Relaxed structures: CsIF6

Biaxial strain was applied to CsIF6 in the (10-10) plane. Positive strain is tensile. Indices refer to the conventional cell of the ordered crystal (R-3). The atoms and the rest of the lattice relaxed, so that the only stress is the imposed one.

CsIF6 (R-3), relaxed in vdW-DF3-opt2 (Quantum ESPRESSO):
{"group": "R-3", "cell": {"a": 7.93, "c": 8.087}, "sites": [["Cs", "3a", 0, 0, 0], ["F", "18f", 0.0485, 0.2244, 0.649], ["I", "3b", 0, 0, 0.5]]}

CsIF6 (R-3), relaxed in LDA (SIESTA):
{"group": "R-3", "cell": {"a": 7.641, "c": 7.774}, "sites": [["Cs", "3a", 0, 0, 0], ["F", "18f", 0.0427, 0.2293, 0.6567], ["I", "3b", 0, 0, 0.5]]}

CsIF6 (R-3), -2% biaxial strain in the (10-10) plane, relaxed in r2SCAN (our DFT code):
{"group": "P-1", "cell": {"a": 5.276, "b": 5.281, "c": 5.399, "alpha": 97.38, "beta": 97.29, "gamma": 95.82}, "sites": [["Cs", "1a", 0, 0, 0], ["F", "2i", 0.1798, 0.3056, 0.5732], ["F", "2i", 0.3011, 0.5734, 0.1821], ["F", "2i", 0.424, 0.8245, 0.6952], ["I", "1h", 0.5, 0.5, 0.5]]}

CsIF6 (R-3), -2% biaxial strain in the (10-10) plane, relaxed in PBEsol (our DFT code):
{"group": "P-1", "cell": {"a": 5.352, "b": 5.355, "c": 5.452, "alpha": 97.63, "beta": 97.57, "gamma": 95.88}, "sites": [["Cs", "1a", 0, 0, 0], ["F", "2i", 0.1937, 0.2936, 0.5741], ["F", "2i", 0.2881, 0.5766, 0.1948], ["F", "2i", 0.4224, 0.8108, 0.7088], ["I", "1h", 0.5, 0.5, 0.5]]}

CsIF6 (R-3), -2% biaxial strain in the (10-10) plane, relaxed in vdW-DF3-opt2 (Quantum ESPRESSO):
{"group": "P-1", "cell": {"a": 5.224, "b": 5.229, "c": 5.342, "alpha": 97.58, "beta": 97.48, "gamma": 96.05}, "sites": [["Cs", "1a", 0, 0, 0], ["F", "2i", 0.1704, 0.3036, 0.5726], ["F", "2i", 0.3, 0.572, 0.1722], ["F", "2i", 0.4246, 0.834, 0.6967], ["I", "1h", 0.5, 0.5, 0.5]]}

CsIF6 (R-3), -2% biaxial strain in the (10-10) plane, relaxed in LDA (SIESTA):
{"group": "P-1", "cell": {"a": 5.024, "b": 5.029, "c": 5.18, "alpha": 97.65, "beta": 97.54, "gamma": 96.31}, "sites": [["Cs", "1a", 0, 0, 0], ["F", "2i", 0.1522, 0.2992, 0.5704], ["F", "2i", 0.2982, 0.5694, 0.1564], ["F", "2i", 0.427, 0.8521, 0.6987], ["I", "1h", 0.5, 0.5, 0.5]]}

CsIF6 (R-3), -1% biaxial strain in the (10-10) plane, relaxed in r2SCAN (our DFT code):
{"group": "P-1", "cell": {"a": 5.32, "b": 5.321, "c": 5.382, "alpha": 96.82, "beta": 96.79, "gamma": 96.1}, "sites": [["Cs", "1a", 0, 0, 0], ["F", "2i", 0.1822, 0.3047, 0.5751], ["F", "2i", 0.3025, 0.575, 0.1835], ["F", "2i", 0.4238, 0.8199, 0.6956], ["I", "1h", 0.5, 0.5, 0.5]]}

CsIF6 (R-3), -1% biaxial strain in the (10-10) plane, relaxed in PBEsol (our DFT code):
{"group": "P-1", "cell": {"a": 5.392, "b": 5.393, "c": 5.439, "alpha": 97.03, "beta": 97.02, "gamma": 96.24}, "sites": [["Cs", "1a", 0, 0, 0], ["F", "2i", 0.1966, 0.2913, 0.5767], ["F", "2i", 0.2888, 0.578, 0.1972], ["F", "2i", 0.4217, 0.8055, 0.7097], ["I", "1h", 0.5, 0.5, 0.5]]}

CsIF6 (R-3), -1% biaxial strain in the (10-10) plane, relaxed in vdW-DF3-opt2 (Quantum ESPRESSO):
{"group": "P-1", "cell": {"a": 5.269, "b": 5.269, "c": 5.33, "alpha": 97.05, "beta": 97.03, "gamma": 96.31}, "sites": [["Cs", "1a", 0, 0, 0], ["F", "2i", 0.1728, 0.3031, 0.5741], ["F", "2i", 0.301, 0.5736, 0.1737], ["F", "2i", 0.4248, 0.8296, 0.697], ["I", "1h", 0.5, 0.5, 0.5]]}

CsIF6 (R-3), -1% biaxial strain in the (10-10) plane, relaxed in LDA (SIESTA):
{"group": "P-1", "cell": {"a": 5.068, "b": 5.07, "c": 5.151, "alpha": 97.09, "beta": 97.05, "gamma": 96.53}, "sites": [["Cs", "1a", 0, 0, 0], ["F", "2i", 0.154, 0.2994, 0.571], ["F", "2i", 0.2998, 0.5713, 0.1567], ["F", "2i", 0.4269, 0.8474, 0.6992], ["I", "1h", 0.5, 0.5, 0.5]]}

CsIF6 (R-3), +1% biaxial strain in the (10-10) plane, relaxed in r2SCAN (our DFT code):
{"group": "P-1", "cell": {"a": 5.354, "b": 5.411, "c": 5.411, "alpha": 96.51, "beta": 95.9, "gamma": 95.89}, "sites": [["Cs", "1a", 0, 0, 0], ["F", "2i", 0.1863, 0.578, 0.3051], ["F", "2i", 0.3034, 0.1894, 0.5774], ["F", "2i", 0.4218, 0.697, 0.8123], ["I", "1h", 0.5, 0.5, 0.5]]}

CsIF6 (R-3), +1% biaxial strain in the (10-10) plane, relaxed in PBEsol (our DFT code):
{"group": "P-1", "cell": {"a": 5.427, "b": 5.475, "c": 5.477, "alpha": 96.83, "beta": 96.05, "gamma": 96.02}, "sites": [["Cs", "1a", 0, 0, 0], ["F", "2i", 0.2027, 0.2897, 0.5799], ["F", "2i", 0.2882, 0.5802, 0.2054], ["F", "2i", 0.4185, 0.7967, 0.713], ["I", "1h", 0.5, 0.5, 0.5]]}

CsIF6 (R-3), +1% biaxial strain in the (10-10) plane, relaxed in vdW-DF3-opt2 (Quantum ESPRESSO):
{"group": "P-1", "cell": {"a": 5.303, "b": 5.357, "c": 5.357, "alpha": 96.76, "beta": 96.11, "gamma": 96.1}, "sites": [["Cs", "1a", 0, 0, 0], ["F", "2i", 0.1766, 0.3041, 0.5771], ["F", "2i", 0.3022, 0.5755, 0.1794], ["F", "2i", 0.4234, 0.8227, 0.6978], ["I", "1h", 0.5, 0.5, 0.5]]}

CsIF6 (R-3), +1% biaxial strain in the (10-10) plane, relaxed in LDA (SIESTA):
{"group": "P-1", "cell": {"a": 5.079, "b": 5.165, "c": 5.166, "alpha": 96.66, "beta": 96.22, "gamma": 96.19}, "sites": [["Cs", "1a", 0, 0, 0], ["F", "2i", 0.1562, 0.5737, 0.3017], ["F", "2i", 0.3006, 0.1605, 0.5726], ["F", "2i", 0.4256, 0.6981, 0.8404], ["I", "1h", 0.5, 0.5, 0.5]]}

CsIF6 (R-3), +2% biaxial strain in the (10-10) plane, relaxed in r2SCAN (our DFT code):
{"group": "P-1", "cell": {"a": 5.343, "b": 5.457, "c": 5.458, "alpha": 96.68, "beta": 95.49, "gamma": 95.47}, "sites": [["Cs", "1a", 0, 0, 0], ["F", "2i", 0.1882, 0.3059, 0.579], ["F", "2i", 0.3026, 0.5785, 0.1945], ["F", "2i", 0.4201, 0.809, 0.6984], ["I", "1h", 0.5, 0.5, 0.5]]}

CsIF6 (R-3), +2% biaxial strain in the (10-10) plane, relaxed in PBEsol (our DFT code):
{"group": "P-1", "cell": {"a": 5.422, "b": 5.517, "c": 5.522, "alpha": 97.09, "beta": 95.62, "gamma": 95.51}, "sites": [["Cs", "1a", 0, 0, 0], ["F", "2i", 0.2057, 0.2895, 0.5803], ["F", "2i", 0.2867, 0.582, 0.2113], ["F", "2i", 0.4159, 0.7927, 0.716], ["I", "1h", 0.5, 0.5, 0.5]]}

CsIF6 (R-3), +2% biaxial strain in the (10-10) plane, relaxed in vdW-DF3-opt2 (Quantum ESPRESSO):
{"group": "P-1", "cell": {"a": 5.289, "b": 5.401, "c": 5.402, "alpha": 96.96, "beta": 95.66, "gamma": 95.65}, "sites": [["Cs", "1a", 0, 0, 0], ["F", "2i", 0.178, 0.3056, 0.5787], ["F", "2i", 0.302, 0.5758, 0.1837], ["F", "2i", 0.4218, 0.8204, 0.6982], ["I", "1h", 0.5, 0.5, 0.5]]}

CsIF6 (R-3), +2% biaxial strain in the (10-10) plane, relaxed in LDA (SIESTA):
{"group": "P-1", "cell": {"a": 5.045, "b": 5.216, "c": 5.218, "alpha": 96.66, "beta": 95.86, "gamma": 95.8}, "sites": [["Cs", "1a", 0, 0, 0], ["F", "2i", 0.1568, 0.302, 0.5753], ["F", "2i", 0.2999, 0.5717, 0.1644], ["F", "2i", 0.4231, 0.8373, 0.6964], ["I", "1h", 0.5, 0.5, 0.5]]}

CsIF6 (R-3), +2% biaxial strain in the (10-10) plane, other dimensions held, relaxed in r2SCAN (our DFT code):
{"group": "P-1", "cell": {"a": 5.393, "b": 5.453, "c": 5.453, "alpha": 96.79, "beta": 95.6, "gamma": 95.6}, "sites": [["Cs", "1a", 0, 0, 0], ["F", "2i", 0.1913, 0.5796, 0.305], ["F", "2i", 0.3019, 0.1953, 0.5783], ["F", "2i", 0.4213, 0.7, 0.8087], ["I", "1h", 0.5, 0.5, 0.5]]}

CsIF6 (R-3), +2% biaxial strain in the (10-10) plane, other dimensions held, relaxed in PBEsol (our DFT code):
{"group": "P-1", "cell": {"a": 5.463, "b": 5.523, "c": 5.523, "alpha": 97.0, "beta": 95.81, "gamma": 95.81}, "sites": [["Cs", "1a", 0, 0, 0], ["F", "2i", 0.2134, 0.5811, 0.2814], ["F", "2i", 0.2799, 0.2168, 0.5822], ["F", "2i", 0.4155, 0.7224, 0.786], ["I", "1h", 0.5, 0.5, 0.5]]}

CsIF6 (R-3), +2% biaxial strain in the (10-10) plane, other dimensions held, relaxed in vdW-DF3-opt2 (Quantum ESPRESSO):
{"group": "P-1", "cell": {"a": 5.34, "b": 5.399, "c": 5.399, "alpha": 97.02, "beta": 95.82, "gamma": 95.82}, "sites": [["Cs", "1a", 0, 0, 0], ["F", "2i", 0.181, 0.5787, 0.3048], ["F", "2i", 0.3014, 0.1846, 0.5761], ["F", "2i", 0.423, 0.6998, 0.8196], ["I", "1h", 0.5, 0.5, 0.5]]}

CsIF6 (R-3), +2% biaxial strain in the (10-10) plane, other dimensions held, relaxed in LDA (SIESTA):
{"group": "P-1", "cell": {"a": 5.143, "b": 5.2, "c": 5.2, "alpha": 97.09, "beta": 95.9, "gamma": 95.9}, "sites": [["Cs", "1a", 0, 0, 0], ["F", "2i", 0.1625, 0.5765, 0.3033], ["F", "2i", 0.2997, 0.166, 0.5729], ["F", "2i", 0.4264, 0.701, 0.8385], ["I", "1h", 0.5, 0.5, 0.5]]}
